Relaxed structures: Cu2ZnSiS2Se2

The amount of Cl in Cu2ZnSiS2Se2 was varied, by putting it in place of one S atom in cells of 64, 40 and 16 atoms. In each cell the atoms and the lattice relaxed.

Cu2ZnSiS2Se2 (C2), relaxed in r2SCANh:
{"group": "C2", "cell": {"a": 12.028, "b": 5.359, "c": 5.369, "beta": 115.96}, "sites": [["Cu", "4c", 0.2499, 0.4989, 0.7196], ["S", "4c", 0.1195, 0.2363, 0.3857], ["Se", "4c", 0.1269, 0.7676, 0.8618], ["Si", "2b", 0, 0.0133, 0.5], ["Zn", "2a", 0, 0.4899, 0]]}

Cl substituting for S in Cu2ZnSiS2Se2 (C2), 6.25% Cl, relaxed in PBEsol (doubtful: the cells may differ in a second way, such as a distortion that only some of them made, so their differences needn't come from the stated change):
64
Lattice="-4.7342 -0.0409 9.6729 11.8904 0.0322 -0.0536 2.3958 10.7806 -4.8679" pbc="T T T"
Se 12.433 9.592 -4.281
Cu 10.9 7.978 -3.605
Cu 4.679 10.724 -3.519
S 2.91 6.681 -2.99
Cl 8.746 9.268 -2.964
Si 1.206 5.451 -2.429
Si 7.029 8.045 -2.407
S 11.371 6.681 -1.892
S 5.394 9.357 -1.899
Cu 9.597 5.396 -1.408
Cu 3.636 8.062 -1.375
Se 1.886 4.105 -0.674
Se 7.798 6.778 -0.66
Se 1.88 9.521 -0.664
Zn 0.029 2.626 -0.007
Zn 5.929 5.3 -0.028
Zn 0.06 7.997 -0.001
Zn 5.953 10.701 -0.045
Se 10.065 4.146 0.575
Se 4.095 6.801 0.607
Se 10.066 9.469 0.604
Se 4.044 1.415 0.655
Cu 8.273 2.745 1.287
Cu 2.328 5.353 1.32
Cu 8.259 8.064 1.306
S 6.493 3.983 1.837
S 6.501 9.364 1.81
S 0.563 1.282 1.858
S 0.567 6.638 1.853
Si -1.154 0.076 2.426
Si 4.778 2.772 2.394
Si -1.169 5.444 2.405
Si 4.79 8.137 2.36
S 9.032 1.365 2.881
S 3.044 3.969 2.934
S 8.986 6.672 2.908
S 3.023 9.303 2.903
Cu 7.226 5.381 3.443
Cu 1.278 2.684 3.456
Cu 1.253 8.041 3.455
Cu 7.397 0.264 3.787
Se 5.436 6.81 4.142
Se 5.406 1.408 4.161
Se -0.504 4.104 4.172
Se -0.511 9.47 4.158
Zn -2.352 2.621 4.844
Zn 3.592 5.316 4.772
Zn 9.522 8.009 4.769
Se 1.725 1.429 5.448
Se 7.676 4.119 5.424
Se 1.71 6.767 5.431
Cu 5.909 2.676 6.133
Cu -0.03 -0.001 6.212
Cu -0.063 5.346 6.171
S 4.154 3.996 6.626
S -1.831 1.252 6.689
Si 2.426 2.803 7.174
Si -3.548 0.041 7.259
S 6.622 1.288 7.748
S 0.669 3.947 7.767
Cu 4.864 -0.01 8.247
Cu -1.056 2.61 8.306
Se 3.13 1.485 8.94
Zn 1.08 0.295 9.136

Cl substituting for S in Cu2ZnSiS2Se2 (C2), 6.25% Cl, relaxed in r2SCAN (doubtful: the cells may differ in a second way, such as a distortion that only some of them made, so their differences needn't come from the stated change):
64
Lattice="-4.7589 -0.0342 9.722 12.008 0.0295 -0.0266 2.4058 10.8362 -4.886" pbc="T T T"
Se 12.561 9.65 -4.262
Cu 4.723 10.788 -3.528
S 2.907 6.705 -3.002
Cl 8.805 9.301 -2.957
Si 1.212 5.475 -2.435
Si 7.089 8.089 -2.404
S 11.499 6.702 -1.875
S 5.461 9.399 -1.891
Cu 9.685 5.422 -1.39
Cu 3.662 8.102 -1.375
Se 1.883 4.14 -0.679
Se 7.851 6.821 -0.661
Se 1.876 9.573 -0.683
Zn 0.026 2.647 -0.004
Zn 5.981 5.327 -0.008
Zn 0.051 8.047 0
Zn 6.008 10.757 -0.018
Se 10.176 4.176 0.622
Se 4.149 6.843 0.635
Se 4.107 1.434 0.666
Se 10.178 9.537 0.653
Cu 8.352 2.759 1.314
Cu 2.35 5.39 1.343
Cu 8.343 8.108 1.335
S 6.549 9.405 1.842
S 0.551 1.279 1.87
S 6.541 3.997 1.866
S 0.548 6.672 1.868
Si -1.162 0.078 2.438
Si 4.828 2.787 2.419
Si -1.177 5.472 2.421
Si 4.84 8.181 2.39
S 9.152 1.368 2.922
S 9.104 6.699 2.948
S 3.08 9.362 2.93
S 3.1 3.984 2.965
Cu 1.298 2.698 3.481
Cu 7.304 5.412 3.484
Cu 1.278 8.092 3.479
Cu 7.486 0.307 3.858
Se 5.453 1.421 4.19
Se -0.509 4.137 4.182
Se 5.479 6.848 4.174
Se -0.515 9.531 4.178
Zn 3.634 5.341 4.819
Zn 9.631 8.059 4.818
Zn -2.36 2.65 4.871
Se 1.768 1.441 5.501
Se 7.78 4.15 5.496
Se 1.754 6.815 5.488
Cu 6.282 7.955 6.101
Cu -0.028 -0.002 6.228
Cu 5.983 2.69 6.19
Cu -0.054 5.377 6.208
S -1.857 1.253 6.726
S 4.188 4.008 6.683
Si 2.462 2.819 7.225
Si -3.564 0.044 7.306
S 6.73 1.288 7.818
S 0.714 3.969 7.82
Cu 4.927 -0.001 8.303
Cu -1.066 2.649 8.346
Se 3.156 1.497 8.991
Zn 1.121 0.269 9.235

Cl substituting for S in Cu2ZnSiS2Se2 (C2), 6.25% Cl, relaxed in HSE06 (doubtful: the cells may differ in a second way, such as a distortion that only some of them made, so their differences needn't come from the stated change):
64
Lattice="-4.7876 -0.051 9.7691 12.1317 0.0425 -0.0016 2.432 10.9072 -4.9225" pbc="T T T"
Se 12.722 9.747 -4.266
Cu 4.784 10.86 -3.554
S 2.907 6.732 -3.018
Cl 8.792 9.334 -2.974
Si 1.227 5.499 -2.448
Si 7.137 8.133 -2.415
S 11.646 6.736 -1.869
S 5.524 9.439 -1.896
Cu 9.781 5.464 -1.383
Cu 3.69 8.14 -1.367
Se 1.897 4.174 -0.696
Se 7.917 6.881 -0.679
Se 1.885 9.64 -0.712
Zn 0.03 2.668 -0.004
Zn 6.052 5.372 0.003
Zn 0.053 8.101 -0.008
Zn 6.08 10.83 -0.025
Se 4.166 1.457 0.696
Se 10.296 4.224 0.656
Se 4.207 6.896 0.67
Se 10.3 9.622 0.687
Cu 8.453 2.788 1.329
Cu 2.381 5.422 1.35
Cu 8.444 8.165 1.342
S 0.539 1.274 1.881
S 6.59 4.011 1.887
S 0.534 6.703 1.869
S 6.6 9.453 1.853
Si 4.889 2.804 2.436
Si -1.179 5.502 2.424
Si 4.902 8.236 2.405
Si -1.162 0.076 2.453
S 3.155 9.413 2.946
S 9.29 1.385 2.96
S 3.169 3.993 2.984
S 9.234 6.739 2.977
Cu 1.323 2.71 3.507
Cu 7.392 5.452 3.526
Cu 1.31 8.136 3.5
Cu 7.596 0.363 3.944
Se 5.506 1.437 4.192
Se -0.51 4.17 4.177
Se 5.528 6.901 4.178
Se -0.503 9.595 4.173
Zn -2.358 2.673 4.899
Zn 3.677 5.376 4.853
Zn -2.365 8.071 4.858
Se 1.776 6.848 5.533
Se 1.806 1.458 5.554
Se 7.883 4.184 5.557
Cu 6.492 7.939 6.085
Cu -0.016 -0.012 6.249
Cu 6.063 2.699 6.219
Cu -0.045 5.389 6.238
S 4.216 4.012 6.723
S -1.883 1.24 6.763
Si -3.582 0.032 7.346
Si 2.503 2.825 7.269
S 6.843 1.287 7.876
S 0.769 3.968 7.867
Cu 4.998 -0.002 8.36
Cu -1.059 2.654 8.399
Se 3.202 1.514 9.026
Zn 1.163 0.271 9.297

Cl substituting for S in Cu2ZnSiS2Se2 (C2), 10% Cl, relaxed in PBEsol:
40
Lattice="8.4091 2.7724 -4.8513 5.9379 -7.9982 0.019 -3.6776 -8.0477 -4.7471" pbc="T T T"
Se 8.723 -9.268 -8.943
Cu 6.949 -10.714 -8.246
Cu 7.048 -5.29 -8.24
S 5.264 -3.992 -7.771
S 5.203 -9.393 -7.724
Si 3.48 -10.59 -7.156
Si 9.423 -7.907 -7.17
Si 3.53 -5.189 -7.239
S 7.716 -12.051 -6.618
S 1.732 -9.416 -6.602
S 7.659 -6.709 -6.625
Cu 6.018 -2.596 -6.163
Cu 5.94 -13.329 -6.073
Cu 5.91 -8.002 -6.124
Se 4.209 -6.483 -5.464
Se 10.174 -3.926 -5.476
Se 4.14 -11.905 -5.376
Se 10.127 -9.263 -5.403
Zn 2.331 -7.901 -4.937
Zn 8.297 -5.397 -4.802
Zn 2.394 -2.774 -4.756
Zn 8.39 0.031 -4.84
Zn 2.262 -13.369 -4.715
Se 6.538 -9.201 -4.161
Se 6.48 -3.862 -4.171
Se 6.505 1.474 -4.213
Se 0.424 -6.626 -4.116
Cu 4.9 -10.725 -3.47
Cu 4.716 0.022 -3.487
Cu 4.692 -5.275 -3.45
Cl 3.202 -9.115 -3.099
S 8.892 -6.688 -2.923
S 2.865 -4.099 -2.887
Si 7.17 -7.894 -2.372
Si 1.139 -5.308 -2.358
S 5.48 -6.638 -1.85
S -0.597 -4.104 -1.817
Cu 3.655 -2.678 -1.307
Cu 3.754 -7.849 -1.192
Se 1.849 -1.258 -0.636

Cl substituting for S in Cu2ZnSiS2Se2 (C2), 10% Cl, relaxed in r2SCAN:
40
Lattice="8.495 2.7868 -4.8554 6.0027 -8.0296 0.0321 -3.7342 -8.0838 -4.7808" pbc="T T T"
Se 8.797 -9.307 -8.958
Cu 6.994 -10.765 -8.274
Cu 7.1 -5.312 -8.26
S 5.277 -4.017 -7.798
S 5.213 -9.443 -7.747
Si 3.55 -5.213 -7.266
Si 3.494 -10.636 -7.182
Si 9.479 -7.941 -7.19
S 7.807 -12.108 -6.634
S 1.753 -9.462 -6.629
S 7.724 -6.748 -6.632
Cu 6.074 -2.602 -6.184
Cu 5.989 -13.382 -6.092
Cu 5.943 -8.036 -6.132
Se 4.216 -6.502 -5.497
Se 10.259 -3.939 -5.499
Se 4.153 -11.949 -5.407
Se 10.218 -9.287 -5.432
Zn 2.347 -7.944 -4.941
Zn 8.371 -5.415 -4.809
Zn 2.42 -2.777 -4.779
Zn 8.476 0.038 -4.845
Zn 2.267 -13.419 -4.732
Se 6.622 -9.235 -4.153
Se 6.553 -3.867 -4.16
Se 6.586 1.491 -4.204
Se 0.432 -6.655 -4.123
Cu 4.967 -10.787 -3.487
Cu 4.734 -5.295 -3.456
Cu 4.758 0.021 -3.5
Cl 3.274 -9.113 -3.129
S 8.963 -6.721 -2.919
S 2.865 -4.131 -2.898
Si 7.247 -7.925 -2.369
Si 1.145 -5.337 -2.372
S 5.565 -6.668 -1.847
S -0.582 -4.135 -1.828
Cu 3.692 -2.69 -1.307
Cu 3.803 -7.855 -1.169
Se 1.856 -1.255 -0.65

Cl substituting for S in Cu2ZnSiS2Se2 (C2), 25% Cl, spin-polarized, relaxed in PBEsol:
16
Lattice="-6.2209 -2.7087 0.1062 -3.6493 2.6392 -4.793 2.4416 -5.201 -4.7977" pbc="T T T"
Se -3.178 -4.004 -8.866
Cu -5.135 -5.296 -8.129
S -6.964 -4.067 -7.611
Si -2.467 -2.589 -7.17
S -4.243 -1.43 -6.626
S -4.528 -6.62 -6.431
Cu -6.121 -2.608 -6.091
Cu 0.034 -5.234 -5.913
Se -1.876 -3.953 -5.396
Se -7.982 -1.243 -5.385
Zn -3.614 0.036 -4.903
Zn -3.83 -5.305 -4.644
Se -5.647 -3.811 -4.078
Cu -0.982 -2.744 -3.566
Cl -2.746 -1.239 -3.1
Si -5.135 -2.437 -2.25

Cl substituting for S in Cu2ZnSiS2Se2 (C2), 25% Cl, spin-polarized, relaxed in r2SCAN:
16
Lattice="-6.3045 -2.7466 0.0839 -3.7041 2.6484 -4.8283 2.4387 -5.2316 -4.8097" pbc="T T T"
Se -3.241 -4.018 -8.906
Cu -5.242 -5.335 -8.194
S -7.124 -4.136 -7.664
Si -2.539 -2.618 -7.202
S -4.303 -1.455 -6.66
S -4.592 -6.681 -6.491
Cu -6.228 -2.643 -6.148
Cu 0.015 -5.22 -5.907
Se -8.126 -1.268 -5.454
Se -1.952 -3.979 -5.432
Zn -3.669 0.023 -4.923
Zn -3.899 -5.367 -4.683
Se -5.742 -3.881 -4.124
Cu -1.02 -2.787 -3.589
Cl -2.776 -1.207 -3.127
Si -5.251 -2.534 -2.294

Cl substituting for S in Cu2ZnSiS2Se2 (C2), 25% Cl, spin-polarized, relaxed in r2SCANh:
16
Lattice="-6.3572 -2.7169 0.0768 -3.742 2.6232 -4.824 2.4608 -5.1903 -4.8075" pbc="T T T"
Se -3.254 -4.008 -8.887
Cu -5.303 -5.294 -8.186
S -7.202 -4.098 -7.662
Si -2.559 -2.607 -7.199
S -4.314 -1.45 -6.663
S -4.659 -6.634 -6.472
Cu -6.29 -2.604 -6.149
Cu -0.02 -5.219 -5.912
Se -8.213 -1.231 -5.471
Se -1.975 -3.965 -5.441
Zn -3.689 0.017 -4.911
Zn -3.949 -5.304 -4.682
Se -5.775 -3.805 -4.111
Cu -1 -2.775 -3.623
Cl -2.758 -1.209 -3.151
Si -5.324 -2.468 -2.281

Cl substituting for S in Cu2ZnSiS2Se2 (C2), 25% Cl, spin-polarized, relaxed in HSE06:
16
Lattice="-6.4021 -2.7545 0.0652 -3.7714 2.645 -4.86 2.4574 -5.2357 -4.8273" pbc="T T T"
Se -3.297 -4.021 -8.936
Cu -5.352 -5.353 -8.248
S -7.287 -4.159 -7.717
Si -2.597 -2.63 -7.241
S -4.349 -1.473 -6.701
S -4.677 -6.712 -6.53
Cu -6.358 -2.652 -6.176
Cu -0.033 -5.24 -5.942
Se -2.015 -3.99 -5.481
Se -8.288 -1.258 -5.521
Zn -3.729 0.019 -4.946
Zn -3.988 -5.373 -4.722
Se -5.83 -3.872 -4.137
Cu -1.039 -2.805 -3.638
Cl -2.793 -1.198 -3.174
Si -5.352 -2.531 -2.316
